Relaxed structures: TiPtSi

A uniaxial stress strained TiPtSi along [001]. Positive strain is tensile. Indices refer to the conventional cell of the ordered crystal (F-43m). The atoms and the rest of the lattice relaxed, so that the only stress is the imposed one.

TiPtSi (F-43m), -1% uniaxial strain along [001], relaxed in PBE (VASP):
{"group": "I-4m2", "cell": {"a": 4.185, "c": 5.838}, "sites": [["Pt", "2d", 0, 0.5, 0.75], ["Si", "2b", 0, 0, 0.5], ["Ti", "2a", 0, 0, 0]]}

TiPtSi (F-43m), -0.5% uniaxial strain along [001], relaxed in PBE (VASP):
{"group": "I-4m2", "cell": {"a": 4.177, "c": 5.867}, "sites": [["Pt", "2d", 0, 0.5, 0.75], ["Si", "2b", 0, 0, 0.5], ["Ti", "2a", 0, 0, 0]]}

TiPtSi (F-43m), +0.5% uniaxial strain along [001], relaxed in PBE (VASP):
{"group": "I-4m2", "cell": {"a": 4.162, "c": 5.926}, "sites": [["Pt", "2c", 0, 0.5, 0.25], ["Si", "2b", 0, 0, 0.5], ["Ti", "2a", 0, 0, 0]]}

TiPtSi (F-43m), +1% uniaxial strain along [001], relaxed in PBE (VASP):
{"group": "I-4m2", "cell": {"a": 4.154, "c": 5.956}, "sites": [["Pt", "2c", 0, 0.5, 0.25], ["Si", "2b", 0, 0, 0.5], ["Ti", "2a", 0, 0, 0]]}

TiPtSi (F-43m), +1% uniaxial strain along [001], other dimensions held, relaxed in PBE (VASP):
{"group": "I-4m2", "cell": {"a": 4.17, "c": 5.956}, "sites": [["Pt", "2c", 0, 0.5, 0.25], ["Si", "2b", 0, 0, 0.5], ["Ti", "2a", 0, 0, 0]]}
